Relaxed structures from a DFT study of Re on C's site in C (Fd-3m)

They can include metastable forms and reference structures, such as a clean host or a free molecule. Learned potentials proposed many of the starting structures, and made any amorphous part.

A periodic cell (C279Re, atomic moments summing to 1 μB), relaxed in r2SCAN:
280
Lattice="0 -7.1195 10.6792 -7.1195 -10.6792 0 10.6792 0 -7.1195" pbc="T T T"
Re 4.001 -10.235 -6.674
C 9.283 -1.392 -6.697
C 4.895 -7.551 -5.789
C 6.678 -5.779 -5.785
C 8.451 -4.008 -5.784
C 8.435 -0.447 -5.786
C 2.932 -9.169 -5.612
C 3.987 -8.407 -4.851
C 5.785 -6.669 -4.895
C 7.565 -4.894 -4.893
C 5.781 -3.116 -4.894
C 9.344 -3.119 -4.894
C 7.557 -1.337 -4.894
C 2.165 -10.214 -4.844
C 3.114 -11.12 -3.995
C 1.291 -9.342 -3.965
C 4.894 -9.346 -3.997
C 6.674 -7.564 -4.007
C 3.112 -7.527 -3.97
C 4.894 -5.778 -4.002
C 6.675 -4.003 -4.005
C 4.894 -2.225 -4.003
C 8.455 -2.224 -4.006
C 6.67 -0.446 -4.001
C 2.224 -12.014 -3.112
C 0.424 -10.231 -3.093
C 4.004 -10.232 -3.112
C 5.784 -8.454 -3.114
C 2.214 -8.445 -3.099
C 0.444 -6.67 -3.112
C 4 -6.654 -3.098
C 7.564 -6.675 -3.117
C 2.225 -4.89 -3.11
C 5.785 -4.891 -3.115
C 4.006 -3.113 -3.112
C 7.566 -3.114 -3.116
C 5.786 -1.337 -3.114
C 3.115 -12.907 -2.222
C -2.217 -11.125 -2.227
C 1.331 -11.124 -2.219
C 4.896 -11.123 -2.224
C -0.454 -9.343 -2.212
C 3.11 -9.341 -2.222
C 1.331 -7.559 -2.216
C 4.89 -7.56 -2.225
C -0.442 -5.782 -2.224
C 3.115 -5.773 -2.214
C 6.673 -5.784 -2.228
C 1.337 -4.006 -2.224
C 4.897 -4.003 -2.223
C 8.455 -4.005 -2.227
C 3.117 -2.223 -2.222
C 6.678 -2.225 -2.225
C 2.224 -13.795 -1.336
C 0.446 -12.015 -1.332
C 4.004 -12.009 -1.339
C -1.335 -10.233 -1.328
C 2.222 -10.232 -1.333
C 5.783 -10.232 -1.336
C 0.443 -8.451 -1.328
C 4.001 -8.453 -1.335
C 7.561 -8.455 -1.34
C -3.094 -8.444 -1.342
C -1.328 -6.669 -1.335
C 2.224 -6.67 -1.329
C 5.778 -6.675 -1.341
C 0.448 -4.894 -1.334
C 4.006 -4.891 -1.33
C 7.565 -4.896 -1.339
C 2.229 -3.117 -1.332
C 5.791 -3.116 -1.335
C 4.014 -1.336 -1.334
C 4.895 -12.894 -0.456
C 6.661 -7.565 -0.458
C 8.45 -5.786 -0.452
C 3.115 -14.683 -0.449
C 1.336 -12.906 -0.444
C -3.983 -11.124 -0.443
C -0.442 -11.125 -0.442
C 3.113 -11.122 -0.446
C -2.217 -9.34 -0.443
C 1.334 -9.343 -0.442
C 4.89 -9.344 -0.447
C -0.442 -7.561 -0.441
C 3.113 -7.563 -0.443
C -3.96 -7.521 -0.447
C -2.212 -5.772 -0.445
C 1.336 -5.783 -0.441
C 4.894 -5.786 -0.445
C -0.443 -4.005 -0.446
C 3.121 -4.007 -0.44
C 6.678 -4.008 -0.446
C 1.339 -2.236 -0.439
C 4.906 -2.23 -0.444
C 0.448 -13.797 0.445
C 4.007 -13.775 0.426
C -1.327 -12.016 0.447
C 2.224 -12.012 0.444
C 5.784 -12.009 0.44
C -3.102 -10.234 0.448
C 0.446 -10.233 0.447
C 4.001 -10.234 0.443
C -1.329 -8.451 0.448
C 2.224 -8.454 0.446
C 5.777 -8.457 0.439
C -4.833 -8.398 0.423
C -3.091 -6.651 0.443
C 0.447 -6.672 0.448
C 4.004 -6.676 0.445
C 7.543 -6.68 0.422
C -1.328 -4.89 0.445
C 2.228 -4.897 0.449
C 5.79 -4.902 0.444
C 9.344 -4.897 0.44
C 0.449 -3.119 0.446
C 4.032 -3.137 0.45
C 2.289 -1.39 0.469
C 1.336 -14.687 1.335
C -3.957 -12.946 1.34
C -0.44 -12.906 1.336
C 3.113 -12.899 1.33
C -2.214 -11.126 1.339
C 1.335 -11.122 1.334
C 4.89 -11.124 1.332
C -3.984 -9.343 1.335
C -0.441 -9.342 1.337
C 3.113 -9.344 1.334
C 6.663 -9.349 1.328
C -2.216 -7.558 1.336
C 1.336 -7.564 1.337
C 4.891 -7.567 1.333
C 8.411 -7.569 1.294
C -0.441 -5.783 1.337
C 3.117 -5.787 1.337
C 6.672 -5.79 1.329
C 10.234 -5.79 1.324
C 1.34 -4.01 1.339
C 4.909 -4.019 1.335
C -0.445 -2.238 1.331
C -5.6 -11.301 1.51
C 4.021 -15.528 2.179
C -1.329 -13.799 2.226
C 2.223 -13.79 2.224
C -3.092 -12.023 2.234
C 0.447 -12.012 2.224
C 4.002 -12.013 2.222
C -1.328 -10.232 2.227
C 2.224 -10.233 2.224
C 5.776 -10.239 2.221
C -3.106 -8.452 2.226
C 0.448 -8.453 2.226
C 4.003 -8.456 2.224
C 7.544 -8.466 2.214
C -1.33 -6.673 2.227
C 2.227 -6.676 2.226
C 5.782 -6.679 2.222
C 9.286 -6.697 2.172
C 0.448 -4.897 2.228
C 4.01 -4.902 2.227
C 7.56 -4.896 2.223
C 2.237 -3.133 2.235
C -6.657 -12.061 2.27
C -4.835 -10.254 2.276
C 1.317 -16.465 3.114
C -0.448 -14.682 3.114
C 3.112 -14.671 3.118
C -2.214 -12.908 3.119
C 1.331 -12.898 3.114
C 4.892 -12.901 3.112
C -0.442 -11.122 3.116
C 3.113 -11.123 3.113
C 6.66 -11.136 3.113
C 8.408 -9.387 3.112
C -2.216 -9.342 3.119
C 1.336 -9.343 3.115
C 4.89 -9.347 3.113
C -0.441 -7.563 3.116
C 3.115 -7.566 3.115
C 6.666 -7.57 3.111
C -2.224 -5.785 3.115
C 1.338 -5.787 3.117
C 4.896 -5.789 3.115
C -0.444 -4.011 3.119
C 3.121 -4.015 3.12
C -5.781 -12.941 3.151
C -3.961 -11.126 3.154
C -1.336 -15.575 4.003
C 2.164 -15.518 4.026
C -3.11 -13.796 4.006
C 0.424 -13.773 4.007
C 4.002 -13.788 4.004
C -4.885 -12.021 4.02
C -1.334 -12.009 4.008
C 2.223 -12.011 4.004
C 5.778 -12.018 4.004
C 7.54 -10.257 4.001
C -3.093 -10.235 4.024
C 0.447 -10.233 4.005
C 4.003 -10.235 4.004
C -1.33 -8.453 4.005
C 2.226 -8.455 4.005
C 5.78 -8.459 4.003
C 0.448 -6.676 4.006
C 4.006 -6.678 4.005
C 7.554 -6.676 4.002
C -1.334 -4.898 4.005
C 2.229 -4.901 4.009
C 0.449 -3.135 4.024
C -0.449 -16.463 4.894
C -2.223 -14.684 4.893
C 1.291 -14.642 4.897
C -3.999 -12.907 4.9
C -0.455 -12.894 4.894
C 3.111 -12.898 4.897
C -2.215 -11.122 4.905
C 1.335 -11.122 4.894
C 4.891 -11.124 4.895
C 6.666 -9.35 4.894
C -4.003 -9.343 4.896
C -0.442 -9.344 4.894
C 3.116 -9.345 4.893
C -2.226 -7.565 4.892
C 1.337 -7.566 4.895
C 4.895 -7.567 4.893
C -0.444 -5.787 4.895
C 3.118 -5.788 4.895
C 1.337 -4.016 4.904
C -3.11 -15.574 5.78
C 0.427 -15.564 5.793
C -4.891 -13.795 5.784
C -1.339 -13.791 5.785
C 2.215 -13.777 5.792
C -3.112 -12.014 5.788
C 0.443 -12.013 5.782
C 4.003 -12.011 5.787
C -1.33 -10.236 5.786
C 2.226 -10.233 5.783
C 0.447 -8.456 5.783
C 4.006 -8.456 5.783
C -1.336 -6.676 5.781
C 2.228 -6.677 5.784
C 5.788 -6.675 5.78
C 0.446 -4.901 5.788
C -2.213 -16.464 6.664
C -3.999 -14.682 6.668
C -0.451 -14.678 6.678
C -2.225 -12.904 6.675
C 1.332 -12.895 6.679
C -4.006 -11.122 6.672
C -0.442 -11.131 6.668
C 3.115 -11.121 6.677
C -2.228 -9.347 6.667
C 1.337 -9.347 6.671
C -0.446 -7.568 6.67
C 3.121 -7.566 6.67
C 1.338 -5.787 6.673
C -3.091 -17.352 7.544
C -4.884 -15.568 7.55
C 0.445 -10.251 7.549
C -1.343 -8.463 7.549
C -1.334 -15.57 7.565
C -3.113 -13.792 7.563
C -1.334 -12.017 7.562
C -3.118 -10.236 7.561
C 2.228 -8.454 7.562
C 0.446 -6.677 7.561
C -3.96 -16.461 8.416
C -5.783 -14.648 8.418
C -4.003 -12.897 8.449
C -2.228 -11.13 8.449
C -0.446 -9.38 8.419
C 1.337 -7.562 8.446
C -2.216 -14.678 8.452
C -4.834 -17.333 9.294
C -4.886 -13.778 9.336
C -3.115 -12.014 9.341
C -1.343 -10.249 9.336
C 0.429 -8.501 9.301
C -5.601 -16.287 10.06
C -0.627 -7.74 10.061

A periodic cell (C127Re, charge +1, net moment 2 μB), relaxed in HSE06:
128
Lattice="7.1195 -7.1195 0 7.1195 0 7.1195 0 -7.1195 7.1195" pbc="T T T"
C 4.867 -3.976 1.335
C 3.142 -2.25 1.334
C 6.5 -5.601 1.515
C 1.507 -0.605 1.491
C 3.993 -4.891 2.227
C 2.227 -3.124 2.226
C 7.579 -8.499 2.267
C 5.737 -6.663 2.272
C 6.678 -7.564 3.128
C 4.867 -5.783 3.142
C 8.456 -5.787 3.128
C 3.114 -4.005 3.113
C 6.673 -3.977 3.141
C 1.336 -2.25 3.137
C 4.896 -2.223 3.111
C 3.142 -0.446 3.137
C 7.566 -10.235 4.003
C 5.784 -8.456 4.006
C 9.346 -8.458 4.011
C 4.003 -6.674 4.003
C 7.564 -6.675 4.011
C 2.227 -4.892 3.993
C 5.781 -4.892 4.014
C 4.004 -3.115 4.002
C 6.677 -9.343 4.894
C 4.898 -7.564 4.894
C 8.457 -7.565 4.897
C 3.142 -5.784 4.868
C 6.676 -5.784 4.898
C 10.234 -5.786 4.894
C 1.336 -3.98 4.868
C 4.896 -4.006 4.894
C 8.455 -4.007 4.894
C 6.673 -2.253 4.864
C 3.114 -2.225 4.892
C 4.868 -0.447 4.863
C 7.58 -11.97 5.738
C 2.271 -6.664 5.739
C 5.784 -10.23 5.781
C 9.346 -10.225 5.779
C 4.01 -8.456 5.781
C 7.564 -8.453 5.784
C 11.112 -8.458 5.779
C 5.787 -6.675 5.784
C 9.342 -6.675 5.784
C 4.015 -4.892 5.78
C 7.565 -4.897 5.784
C 5.781 -3.127 5.779
C 1.507 -5.625 6.514
C 6.5 -0.63 6.489
C 6.678 -11.109 6.673
C 4.898 -9.343 6.673
C 8.457 -9.34 6.672
C 3.133 -7.564 6.672
C 6.677 -7.564 6.673
C 10.23 -7.565 6.671
C 4.902 -5.784 6.672
C 8.455 -5.786 6.673
C 12 -5.787 6.674
C 3.142 -3.98 6.671
C 6.676 -4.01 6.672
C 10.234 -4.007 6.673
C 4.867 -2.254 6.67
C 8.456 -2.241 6.674
Re 7.529 -13.794 7.563
C 5.737 -11.965 7.573
C 9.391 -11.971 7.552
C 4.003 -10.234 7.562
C 7.565 -10.226 7.562
C 11.123 -10.235 7.562
C 2.271 -8.498 7.572
C 5.787 -8.453 7.562
C 9.342 -8.453 7.562
C 12.856 -8.504 7.551
C 4.014 -6.675 7.562
C 7.564 -6.675 7.562
C 11.115 -6.675 7.562
C 5.787 -4.897 7.563
C 9.342 -4.897 7.562
C 7.565 -3.124 7.562
C 8.456 -11.109 8.451
C 6.676 -9.339 8.453
C 10.234 -9.343 8.451
C 4.902 -7.565 8.453
C 8.455 -7.564 8.451
C 12 -7.563 8.45
C 3.133 -5.785 8.452
C 6.677 -5.786 8.451
C 10.23 -5.784 8.453
C 4.898 -4.007 8.452
C 8.457 -4.01 8.453
C 6.678 -2.241 8.451
C 11.129 -12.013 9.344
C 5.781 -10.223 9.345
C 9.345 -10.23 9.343
C 12.903 -10.239 9.343
C 4.014 -8.457 9.345
C 7.565 -8.453 9.34
C 11.12 -8.456 9.343
C 5.787 -6.674 9.34
C 9.342 -6.675 9.34
C 7.564 -4.897 9.34
C 9.39 -13.805 9.385
C 7.557 -11.967 9.389
C 10.236 -11.125 10.232
C 8.456 -9.343 10.23
C 12.016 -9.344 10.232
C 6.676 -7.565 10.227
C 10.234 -7.564 10.23
C 4.898 -5.785 10.23
C 8.457 -5.784 10.227
C 6.677 -4.007 10.231
C 11.123 -13.795 11.121
C 9.345 -12.013 11.126
C 12.903 -12.013 11.118
C 7.565 -10.235 11.122
C 11.124 -10.235 11.122
C 5.781 -8.458 11.11
C 9.345 -8.456 11.118
C 7.565 -6.675 11.113
C 12.016 -11.125 12.012
C 10.236 -9.345 12.012
C 8.456 -7.563 11.997
C 6.678 -5.786 11.996
C 12.856 -13.807 12.853
C 11.12 -12.013 12.901
C 9.345 -10.239 12.9
C 7.558 -8.502 12.855

A periodic cell (C127Re, net moment 1 μB), relaxed in HSE06:
128
Lattice="7.1195 -7.1195 0 7.1195 0 7.1195 0 -7.1195 7.1195" pbc="T T T"
C 4.866 -3.974 1.328
C 3.147 -2.25 1.328
C 6.502 -5.609 1.501
C 1.511 -0.602 1.487
C 3.993 -4.89 2.223
C 2.229 -3.122 2.222
C 7.584 -8.493 2.257
C 5.734 -6.655 2.265
C 6.679 -7.559 3.116
C 4.867 -5.785 3.136
C 8.458 -5.789 3.116
C 3.115 -4.004 3.109
C 6.679 -3.979 3.133
C 1.335 -2.247 3.131
C 4.9 -2.223 3.108
C 3.147 -0.443 3.134
C 7.569 -10.233 3.999
C 5.787 -8.453 4
C 9.349 -8.456 4.006
C 4.005 -6.671 3.999
C 7.566 -6.673 4.001
C 2.229 -4.891 3.991
C 5.783 -4.891 4.007
C 4.006 -3.114 3.999
C 6.678 -9.342 4.889
C 4.9 -7.563 4.889
C 8.457 -7.564 4.891
C 3.147 -5.784 4.863
C 6.678 -5.783 4.891
C 10.235 -5.784 4.889
C 1.335 -3.981 4.866
C 4.901 -4.005 4.889
C 8.458 -4.005 4.889
C 3.115 -2.224 4.889
C 6.679 -2.249 4.864
C 4.867 -0.443 4.861
C 7.584 -11.974 5.74
C 2.278 -6.655 5.735
C 5.787 -10.231 5.779
C 9.349 -10.225 5.776
C 4.012 -8.454 5.778
C 7.566 -8.452 5.779
C 11.112 -8.458 5.774
C 5.789 -6.674 5.779
C 9.343 -6.673 5.779
C 4.019 -4.89 5.775
C 7.566 -4.895 5.779
C 5.782 -3.123 5.776
C 1.511 -5.625 6.51
C 6.502 -0.619 6.496
C 6.679 -11.114 6.673
C 4.9 -9.343 6.669
C 8.457 -9.34 6.668
C 3.135 -7.563 6.669
C 6.679 -7.563 6.668
C 10.231 -7.564 6.668
C 4.905 -5.783 6.668
C 8.456 -5.784 6.668
C 12.001 -5.785 6.671
C 3.147 -3.978 6.669
C 6.678 -4.007 6.668
C 10.235 -4.004 6.669
C 4.866 -2.253 6.669
C 8.459 -2.232 6.673
C 9.398 -11.968 7.539
C 12.852 -8.503 7.539
Re 7.545 -13.793 7.558
C 5.733 -11.964 7.578
C 4.005 -10.232 7.561
C 7.566 -10.229 7.559
C 11.125 -10.234 7.555
C 2.279 -8.498 7.578
C 5.789 -8.453 7.558
C 9.343 -8.453 7.559
C 4.017 -6.674 7.558
C 7.566 -6.674 7.558
C 11.116 -6.674 7.558
C 5.789 -4.895 7.559
C 9.343 -4.894 7.558
C 7.566 -3.118 7.558
C 8.459 -11.115 8.443
C 6.678 -9.34 8.449
C 10.235 -9.343 8.448
C 4.905 -7.564 8.449
C 8.456 -7.563 8.448
C 12.002 -7.562 8.446
C 3.135 -5.784 8.447
C 6.679 -5.784 8.448
C 10.231 -5.783 8.449
C 4.9 -4.004 8.448
C 8.457 -4.007 8.449
C 6.679 -2.233 8.444
C 11.132 -12.013 9.338
C 5.782 -10.224 9.341
C 9.345 -10.231 9.337
C 12.906 -10.236 9.338
C 4.019 -8.457 9.342
C 7.566 -8.452 9.338
C 11.121 -8.454 9.338
C 5.789 -6.673 9.338
C 9.343 -6.674 9.338
C 7.566 -4.895 9.338
C 9.398 -13.812 9.382
C 7.555 -11.974 9.377
C 10.238 -11.124 10.227
C 8.458 -9.342 10.227
C 12.018 -9.342 10.227
C 6.678 -7.564 10.226
C 10.236 -7.563 10.228
C 4.9 -5.784 10.228
C 8.457 -5.783 10.226
C 6.678 -4.005 10.228
C 11.125 -13.796 11.118
C 9.345 -12.014 11.12
C 12.907 -12.014 11.117
C 7.564 -10.233 11.118
C 11.126 -10.233 11.118
C 5.783 -8.456 11.109
C 9.345 -8.453 11.116
C 7.566 -6.674 11.116
C 12.018 -11.124 12.009
C 10.238 -9.342 12.009
C 8.458 -7.559 12.001
C 6.679 -5.788 12.001
C 12.853 -13.812 12.851
C 11.121 -12.013 12.898
C 9.345 -10.235 12.899
C 7.555 -8.493 12.86

A periodic cell (C127Re, charge -1), relaxed in HSE06:
128
Lattice="7.1195 -7.1195 0 7.1195 0 7.1195 0 -7.1195 7.1195" pbc="T T T"
C 4.869 -3.978 1.329
C 3.143 -2.252 1.33
C 6.509 -5.623 1.496
C 1.5 -0.613 1.501
C 3.995 -4.892 2.226
C 2.228 -3.124 2.227
C 7.59 -8.503 2.271
C 5.738 -6.654 2.268
C 6.679 -7.563 3.119
C 4.869 -5.789 3.14
C 8.453 -5.789 3.119
C 3.115 -4.006 3.111
C 6.679 -3.979 3.139
C 1.332 -2.253 3.14
C 4.898 -2.223 3.111
C 3.143 -0.442 3.14
C 7.569 -10.235 4.003
C 5.785 -8.453 4.005
C 9.347 -8.459 4.012
C 4.004 -6.67 4.002
C 7.563 -6.675 4.005
C 2.228 -4.891 3.993
C 5.781 -4.892 4.012
C 4.005 -3.115 4.003
C 6.676 -9.344 4.893
C 4.896 -7.565 4.893
C 8.456 -7.565 4.895
C 3.144 -5.788 4.865
C 6.676 -5.785 4.895
C 10.235 -5.785 4.893
C 1.332 -3.977 4.864
C 4.898 -4.007 4.894
C 8.456 -4.006 4.893
C 6.679 -2.252 4.866
C 3.115 -2.223 4.894
C 4.869 -0.441 4.865
C 7.59 -11.966 5.733
C 2.269 -6.65 5.736
C 5.785 -10.233 5.784
C 9.347 -10.225 5.778
C 4.005 -8.453 5.784
C 7.564 -8.454 5.784
C 11.115 -8.458 5.779
C 5.785 -6.675 5.784
C 9.343 -6.675 5.783
C 4.014 -4.891 5.779
C 7.564 -4.896 5.783
C 5.781 -3.124 5.779
C 1.5 -5.617 6.504
C 6.509 -0.608 6.509
C 6.68 -11.118 6.674
C 4.896 -9.344 6.672
C 8.456 -9.342 6.672
C 3.121 -7.561 6.675
C 6.676 -7.564 6.673
C 10.233 -7.565 6.672
C 4.898 -5.785 6.672
C 8.455 -5.785 6.673
C 12.009 -5.788 6.675
C 3.143 -3.978 6.675
C 6.676 -4.007 6.672
C 10.235 -4.006 6.673
C 4.869 -2.252 6.676
C 8.453 -2.231 6.677
C 9.388 -11.969 7.538
C 12.858 -8.498 7.542
Re 7.57 -13.794 7.562
C 5.739 -11.971 7.583
C 4.004 -10.235 7.567
C 7.564 -10.232 7.562
C 11.124 -10.234 7.558
C 2.268 -8.5 7.586
C 5.785 -8.454 7.562
C 9.343 -8.454 7.562
C 4.006 -6.675 7.562
C 7.564 -6.675 7.562
C 11.121 -6.675 7.562
C 5.785 -4.896 7.562
C 9.343 -4.896 7.562
C 7.564 -3.117 7.562
C 8.453 -11.119 8.448
C 12.009 -7.561 8.449
C 3.121 -5.788 8.449
C 6.676 -9.342 8.452
C 10.235 -9.344 8.452
C 4.898 -7.565 8.452
C 8.455 -7.565 8.452
C 6.676 -5.785 8.452
C 10.233 -5.785 8.452
C 4.896 -4.006 8.452
C 8.455 -4.008 8.452
C 6.68 -2.231 8.45
C 11.125 -12.016 9.34
C 5.781 -10.225 9.345
C 9.341 -10.233 9.34
C 12.905 -10.237 9.34
C 4.014 -8.458 9.346
C 7.564 -8.454 9.341
C 11.121 -8.453 9.34
C 5.785 -6.675 9.341
C 9.343 -6.675 9.341
C 7.564 -4.896 9.341
C 9.389 -13.819 9.389
C 7.545 -11.972 9.384
C 10.234 -11.126 10.231
C 8.455 -9.344 10.231
C 12.016 -9.343 10.231
C 6.676 -7.565 10.229
C 10.235 -7.565 10.231
C 4.896 -5.785 10.231
C 8.456 -5.785 10.229
C 6.676 -4.006 10.231
C 11.124 -13.799 11.122
C 9.342 -12.016 11.124
C 12.905 -12.016 11.12
C 7.56 -10.235 11.122
C 11.123 -10.235 11.122
C 5.781 -8.457 11.112
C 9.342 -8.453 11.12
C 7.564 -6.675 11.119
C 12.016 -11.126 12.013
C 10.234 -9.343 12.013
C 8.453 -7.56 12.006
C 6.679 -5.787 12.005
C 12.858 -13.815 12.857
C 11.121 -12.016 12.904
C 9.342 -10.236 12.904
C 7.544 -8.497 12.859

A periodic cell (C127Re, charge +3), relaxed in HSE06:
128
Lattice="7.1195 -7.1195 0 7.1195 0 7.1195 0 -7.1195 7.1195" pbc="T T T"
C 3.113 -2.221 1.334
C 1.349 -0.449 1.334
C 4.873 -3.982 1.368
C 6.55 -5.655 1.64
C 7.54 -8.454 2.222
C 3.991 -4.896 2.236
C 2.22 -3.111 2.219
C 5.731 -6.685 2.306
C 6.673 -7.572 3.139
C 8.464 -5.783 3.138
C 3.113 -3.997 3.111
C 1.338 -2.222 3.109
C 4.888 -2.222 3.109
C 3.113 -0.447 3.108
C 4.863 -5.783 3.155
C 6.671 -3.973 3.155
C 7.559 -10.232 4
C 5.784 -8.462 4.013
C 9.34 -8.451 3.999
C 4.009 -6.683 4.008
C 7.567 -6.677 4.017
C 2.238 -4.898 3.992
C 5.783 -4.894 4.023
C 4.004 -3.115 4.002
C 6.681 -9.344 4.897
C 4.904 -7.57 4.9
C 8.458 -7.566 4.898
C 3.159 -5.783 4.862
C 6.68 -5.788 4.904
C 10.235 -5.791 4.897
C 1.374 -3.989 4.877
C 4.899 -4.008 4.895
C 8.462 -4.013 4.901
C 6.671 -2.267 4.86
C 3.113 -2.224 4.884
C 4.873 -0.482 4.869
C 7.557 -11.974 5.742
C 2.31 -6.686 5.73
C 5.778 -10.224 5.777
C 9.357 -10.224 5.785
C 4.016 -8.463 5.783
C 7.568 -8.455 5.787
C 11.11 -8.468 5.784
C 5.792 -6.68 5.789
C 9.344 -6.678 5.787
C 4.026 -4.894 5.781
C 7.569 -4.901 5.789
C 5.782 -3.136 5.782
C 6.547 -0.755 6.542
C 1.645 -5.677 6.566
C 6.677 -11.084 6.674
C 4.9 -9.344 6.678
C 8.462 -9.34 6.673
C 3.145 -7.573 6.67
C 6.681 -7.567 6.677
C 10.229 -7.571 6.674
C 4.909 -5.788 6.675
C 8.458 -5.79 6.677
C 11.974 -5.789 6.676
C 3.159 -3.975 6.669
C 6.68 -4.016 6.675
C 10.236 -4.01 6.678
C 4.863 -2.268 6.67
C 8.465 -2.25 6.671
Re 7.248 -13.486 7.258
C 2.226 -8.453 7.542
C 5.743 -11.973 7.565
C 9.429 -11.962 7.575
C 4 -10.23 7.561
C 7.572 -10.221 7.569
C 11.129 -10.24 7.571
C 5.789 -8.454 7.565
C 9.345 -8.457 7.567
C 12.849 -8.538 7.574
C 4.021 -6.677 7.565
C 7.568 -6.678 7.566
C 11.109 -6.683 7.571
C 5.791 -4.901 7.567
C 9.344 -4.899 7.565
C 7.567 -3.129 7.565
C 8.462 -11.11 8.456
C 6.678 -9.339 8.457
C 10.237 -9.346 8.455
C 4.903 -7.566 8.454
C 8.458 -7.567 8.454
C 12.001 -7.569 8.458
C 3.145 -5.783 8.461
C 6.681 -5.79 8.454
C 10.229 -5.786 8.458
C 4.904 -4.013 8.457
C 8.458 -4.01 8.454
C 6.673 -2.252 8.46
C 9.345 -13.774 9.341
C 9.352 -10.231 9.35
C 12.903 -10.245 9.35
C 4.001 -8.45 9.337
C 7.569 -8.456 9.344
C 5.789 -6.678 9.342
C 9.345 -6.68 9.344
C 7.568 -4.899 9.342
C 7.581 -11.96 9.423
C 11.136 -12.015 9.351
C 5.785 -10.222 9.354
C 11.121 -8.462 9.35
C 10.241 -11.128 10.237
C 8.459 -9.346 10.233
C 12.019 -9.35 10.238
C 6.678 -7.57 10.226
C 10.237 -7.567 10.234
C 4.9 -5.79 10.231
C 8.462 -5.786 10.227
C 6.681 -4.01 10.232
C 11.119 -13.793 11.117
C 9.353 -12.015 11.133
C 12.897 -12.009 11.111
C 7.576 -10.24 11.127
C 11.125 -10.236 11.124
C 5.785 -8.467 11.108
C 9.352 -8.462 11.119
C 7.572 -6.682 11.109
C 12.015 -11.125 12.013
C 10.241 -9.35 12.016
C 8.462 -7.568 11.998
C 6.677 -5.787 11.971
C 7.582 -8.536 12.847
C 12.861 -13.798 12.86
C 11.114 -12.01 12.897
C 9.353 -10.246 12.903

A periodic cell (C127Re, charge -3), relaxed in HSE06:
128
Lattice="7.1195 -7.1195 0 7.1195 0 7.1195 0 -7.1195 7.1195" pbc="T T T"
C 4.87 -3.981 1.325
C 3.144 -2.255 1.328
C 6.517 -5.644 1.484
C 1.512 -0.643 1.536
C 3.996 -4.897 2.222
C 2.224 -3.123 2.231
C 7.583 -8.494 2.263
C 5.747 -6.651 2.26
C 6.684 -7.563 3.107
C 4.867 -5.792 3.138
C 8.452 -5.794 3.114
C 3.112 -4.005 3.112
C 6.677 -3.981 3.137
C 1.338 -2.266 3.148
C 4.898 -2.227 3.11
C 3.147 -0.44 3.144
C 7.58 -10.234 4.002
C 5.785 -8.454 4.006
C 9.346 -8.461 4.012
C 4.003 -6.668 3.999
C 7.564 -6.677 4.001
C 2.227 -4.888 3.993
C 5.777 -4.891 4.011
C 3.998 -3.115 4.003
C 6.675 -9.347 4.893
C 4.893 -7.566 4.894
C 8.454 -7.56 4.897
C 3.148 -5.79 4.86
C 6.673 -5.787 4.893
C 10.234 -5.786 4.896
C 1.339 -3.964 4.857
C 4.898 -4.003 4.895
C 8.455 -4.005 4.894
C 3.112 -2.225 4.893
C 6.677 -2.249 4.868
C 4.867 -0.438 4.867
C 7.583 -11.975 5.741
C 2.271 -6.653 5.728
C 5.787 -10.231 5.783
C 9.343 -10.226 5.774
C 4.004 -8.453 5.784
C 7.565 -8.452 5.786
C 11.116 -8.452 5.782
C 5.782 -6.675 5.782
C 9.341 -6.677 5.782
C 4.01 -4.889 5.777
C 7.561 -4.895 5.783
C 5.776 -3.124 5.779
C 1.514 -5.586 6.467
C 6.517 -0.586 6.521
C 6.683 -11.131 6.673
C 4.895 -9.344 6.67
C 8.453 -9.34 6.675
C 3.11 -7.561 6.676
C 6.674 -7.565 6.672
C 10.236 -7.565 6.672
C 4.894 -5.785 6.672
C 8.455 -5.784 6.673
C 12.012 -5.79 6.677
C 3.145 -3.975 6.676
C 6.673 -4.005 6.674
C 10.233 -4.008 6.672
C 4.87 -2.249 6.679
C 8.452 -2.225 6.68
C 9.389 -11.963 7.539
C 12.869 -8.485 7.539
Re 7.647 -13.793 7.561
C 5.749 -11.985 7.585
C 4.004 -10.237 7.568
C 7.563 -10.237 7.56
C 11.123 -10.232 7.557
C 2.269 -8.506 7.586
C 5.782 -8.456 7.562
C 9.341 -8.454 7.561
C 3.996 -6.675 7.562
C 7.561 -6.675 7.562
C 11.121 -6.675 7.562
C 5.782 -4.894 7.562
C 9.341 -4.896 7.563
C 7.563 -3.112 7.564
C 8.452 -11.125 8.445
C 12.012 -7.56 8.447
C 3.11 -5.788 8.449
C 8.453 -4.009 8.449
C 6.673 -9.345 8.45
C 10.233 -9.341 8.452
C 4.894 -7.564 8.452
C 8.455 -7.566 8.452
C 6.674 -5.785 8.452
C 10.236 -5.785 8.453
C 4.894 -4.005 8.455
C 6.683 -2.219 8.451
C 11.123 -12.016 9.341
C 5.776 -10.226 9.345
C 9.338 -10.232 9.341
C 12.907 -10.238 9.342
C 4.01 -8.461 9.347
C 7.561 -8.455 9.341
C 11.119 -8.449 9.337
C 5.782 -6.675 9.343
C 9.341 -6.673 9.342
C 7.565 -4.898 9.339
C 9.389 -13.816 9.396
C 7.538 -11.981 9.38
C 10.23 -11.125 10.231
C 8.455 -9.345 10.231
C 12.015 -9.343 10.232
C 6.673 -7.563 10.232
C 10.234 -7.564 10.229
C 4.893 -5.784 10.23
C 8.454 -5.789 10.227
C 6.675 -4.003 10.231
C 11.122 -13.801 11.125
C 9.339 -12.015 11.126
C 12.905 -12.015 11.118
C 7.555 -10.235 11.122
C 11.121 -10.235 11.122
C 5.777 -8.458 11.113
C 9.339 -8.454 11.117
C 7.564 -6.672 11.124
C 12.015 -11.126 12.012
C 10.23 -9.344 12.013
C 8.452 -7.556 12.011
C 6.685 -5.787 12.017
C 12.866 -13.818 12.864
C 11.119 -12.02 12.907
C 9.338 -10.237 12.903
C 7.538 -8.488 12.864
